Relaxed structures: Cs2LiRuC6N6

In Cs2LiRuC6N6, every Li atom was replaced by Na or K. Each began in the structure of Cs2LiRuC6N6, and the atoms and the lattice relaxed within its symmetry.

Cs2LiRuC6N6 (Fm-3m), spin-polarized, unstable to distortion according to a learned potential, relaxed in r2SCAN (VASP):
{"group": "Fm-3m", "cell": {"a": 10.708}, "sites": [["C", "24e", 0, 0, 0.3112], ["Cs", "8c", 0.25, 0.25, 0.25], ["Li", "4a", 0, 0, 0], ["N", "24e", 0, 0, 0.2019], ["Ru", "4b", 0, 0, 0.5]]}

Cs2NaRuC6N6 (Fm-3m), spin-polarized, unstable to distortion according to a learned potential, relaxed in r2SCAN (VASP):
{"group": "Fm-3m", "cell": {"a": 11.15}, "sites": [["C", "24e", 0, 0, 0.3188], ["Cs", "8c", 0.25, 0.25, 0.25], ["N", "24e", 0, 0, 0.2138], ["Na", "4a", 0, 0, 0], ["Ru", "4b", 0, 0, 0.5]]}

Cs2KRuC6N6 (Fm-3m), spin-polarized, unstable to distortion according to a learned potential, relaxed in r2SCAN (VASP):
{"group": "Fm-3m", "cell": {"a": 11.805}, "sites": [["C", "24e", 0, 0, 0.3288], ["Cs", "8c", 0.25, 0.25, 0.25], ["K", "4a", 0, 0, 0], ["N", "24e", 0, 0, 0.2296], ["Ru", "4b", 0, 0, 0.5]]}
